Relaxed structures: InLi2F3

In InLi2F3 at 4.5 GPa, every In atom was replaced by K, Cu or Ag. Each began in the structure of InLi2F3, and the atoms and the lattice relaxed at 4.5 GPa within its symmetry.

KLi2F3 (Immm), at 4.5 GPa, relaxed in PBEsol:
{"group": "Immm", "cell": {"a": 2.935, "b": 4.835, "c": 9.386}, "sites": [["F", "2d", 0, 0.5, 0], ["F", "4j", 0, 0.5, 0.2889], ["K", "2a", 0, 0, 0], ["Li", "4i", 0, 0, 0.3314]]}

CuLi2F3 (Immm), at 4.5 GPa, relaxed in PBEsol:
{"group": "Immm", "cell": {"a": 2.838, "b": 4.046, "c": 9.264}, "sites": [["Cu", "2a", 0, 0, 0], ["F", "2d", 0, 0.5, 0], ["F", "4j", 0, 0.5, 0.3073], ["Li", "4i", 0, 0, 0.3289]]}
